Relaxed structures: GaB3NP3

In GaB3NP3, every Ga atom was replaced by Al or In. Each began in the structure of GaB3NP3, and the atoms and the lattice relaxed within its symmetry.

GaB3NP3 (Pm), unstable to distortion according to a learned potential, relaxed in r2SCAN (VASP):
{"group": "Pm", "cell": {"a": 5.368, "b": 3.183, "c": 5.606, "beta": 90.52}, "sites": [["B", "1a", 0.985, 0, 0.3654], ["B", "1b", 0.481, 0.5, 0.1693], ["B", "1b", 0.9981, 0.5, 0.8048], ["Ga", "1a", 0.5559, 0, 0.6622], ["N", "1a", 0.9159, 0, 0.6531], ["P", "1a", 0.3519, 0, 0.3173], ["P", "1b", 0.3569, 0.5, 0.8548], ["P", "1b", 0.8554, 0.5, 0.1731]]}

GaB3NP3 (Pm), unstable to distortion according to a learned potential, relaxed in PBEsol (VASP):
{"group": "Pm", "cell": {"a": 5.367, "b": 3.143, "c": 5.586, "beta": 90.55}, "sites": [["B", "1a", 0.9844, 0, 0.3668], ["B", "1b", 0.4824, 0.5, 0.1696], ["B", "1b", 0.9955, 0.5, 0.8024], ["Ga", "1a", 0.5594, 0, 0.6611], ["N", "1a", 0.9182, 0, 0.6541], ["P", "1a", 0.3503, 0, 0.3176], ["P", "1b", 0.354, 0.5, 0.8563], ["P", "1b", 0.8557, 0.5, 0.1722]]}

GaB3NP3 (Pm), unstable to distortion according to a learned potential, relaxed in BEEF-vdW (VASP):
{"group": "Pm", "cell": {"a": 5.399, "b": 3.197, "c": 5.636, "beta": 90.51}, "sites": [["B", "1a", 0.9851, 0, 0.3646], ["B", "1b", 0.4808, 0.5, 0.1696], ["B", "1b", 0.9985, 0.5, 0.8055], ["Ga", "1a", 0.5562, 0, 0.6622], ["N", "1a", 0.9174, 0, 0.6522], ["P", "1a", 0.3511, 0, 0.3167], ["P", "1b", 0.3556, 0.5, 0.8564], ["P", "1b", 0.8552, 0.5, 0.1728]]}

AlB3NP3 (Pm), unstable to distortion according to a learned potential, relaxed in PBEsol (VASP):
{"group": "Pm", "cell": {"a": 5.382, "b": 3.127, "c": 5.581, "beta": 90.64}, "sites": [["Al", "1a", 0.5708, 0, 0.6627], ["B", "1a", 0.9838, 0, 0.3657], ["B", "1b", 0.4802, 0.5, 0.1699], ["B", "1b", 0.9936, 0.5, 0.8006], ["N", "1a", 0.917, 0, 0.653], ["P", "1a", 0.3488, 0, 0.3213], ["P", "1b", 0.3518, 0.5, 0.8547], ["P", "1b", 0.854, 0.5, 0.172]]}

AlB3NP3 (Pm), unstable to distortion according to a learned potential, relaxed in BEEF-vdW (VASP):
{"group": "Pm", "cell": {"a": 5.392, "b": 3.185, "c": 5.62, "beta": 90.55}, "sites": [["Al", "1a", 0.566, 0, 0.6642], ["B", "1a", 0.9848, 0, 0.3638], ["B", "1b", 0.4792, 0.5, 0.1698], ["B", "1b", 0.9965, 0.5, 0.8044], ["N", "1a", 0.9132, 0, 0.6512], ["P", "1a", 0.3511, 0, 0.3208], ["P", "1b", 0.3547, 0.5, 0.8535], ["P", "1b", 0.8546, 0.5, 0.1722]]}

InB3NP3 (Pm), unstable to distortion according to a learned potential, relaxed in PBEsol (VASP):
{"group": "Pm", "cell": {"a": 5.636, "b": 2.651, "c": 7.44, "beta": 108.93}, "sites": [["B", "1a", 0.3427, 0, 0.3594], ["B", "1b", 0.561, 0.5, 0.661], ["B", "1b", 0.7572, 0.5, 0.1779], ["In", "1a", 0.159, 0, 0.7856], ["N", "1a", 0.5067, 0, 0.5649], ["P", "1a", 0.983, 0, 0.3533], ["P", "1b", 0.4058, 0.5, 0.1771], ["P", "1b", 0.7846, 0.5, 0.9207]]}

InB3NP3 (Pm), unstable to distortion according to a learned potential, relaxed in BEEF-vdW (VASP):
{"group": "Pm", "cell": {"a": 5.733, "b": 2.692, "c": 7.512, "beta": 109.05}, "sites": [["B", "1a", 0.3459, 0, 0.3575], ["B", "1b", 0.5592, 0.5, 0.6585], ["B", "1b", 0.7613, 0.5, 0.1789], ["In", "1a", 0.1535, 0, 0.7928], ["N", "1a", 0.5045, 0, 0.5639], ["P", "1a", 0.985, 0, 0.3479], ["P", "1b", 0.4138, 0.5, 0.1824], ["P", "1b", 0.7768, 0.5, 0.9182]]}

InB3NP3 (Pm), held on the lattice of GaB3NP3, relaxed in r2SCAN (VASP):
{"group": "Pm", "cell": {"a": 5.368, "b": 3.183, "c": 5.605, "beta": 90.52}, "sites": [["B", "1a", 0.9854, 0, 0.3591], ["B", "1b", 0.4804, 0.5, 0.1754], ["B", "1b", 0.9981, 0.5, 0.8019], ["In", "1a", 0.5637, 0, 0.663], ["N", "1a", 0.9436, 0, 0.6477], ["P", "1a", 0.341, 0, 0.3056], ["P", "1b", 0.3379, 0.5, 0.8755], ["P", "1b", 0.8499, 0.5, 0.1719]]}

InB3NP3 (Pm), held on the lattice of GaB3NP3, relaxed in PBEsol (VASP):
{"group": "Pm", "cell": {"a": 5.367, "b": 3.143, "c": 5.586, "beta": 90.55}, "sites": [["B", "1a", 0.9843, 0, 0.3611], ["B", "1b", 0.4836, 0.5, 0.1763], ["B", "1b", 0.9951, 0.5, 0.7996], ["In", "1a", 0.5659, 0, 0.6608], ["N", "1a", 0.9466, 0, 0.6493], ["P", "1a", 0.3385, 0, 0.3039], ["P", "1b", 0.3351, 0.5, 0.878], ["P", "1b", 0.8508, 0.5, 0.1711]]}

InB3NP3 (Pm), held on the lattice of GaB3NP3, relaxed in BEEF-vdW (VASP):
{"group": "Pm", "cell": {"a": 5.399, "b": 3.197, "c": 5.636, "beta": 90.51}, "sites": [["B", "1a", 0.9853, 0, 0.3583], ["B", "1b", 0.4805, 0.5, 0.1761], ["B", "1b", 0.9977, 0.5, 0.8019], ["In", "1a", 0.5644, 0, 0.663], ["N", "1a", 0.9457, 0, 0.6467], ["P", "1a", 0.3402, 0, 0.305], ["P", "1b", 0.3364, 0.5, 0.8773], ["P", "1b", 0.8497, 0.5, 0.1717]]}
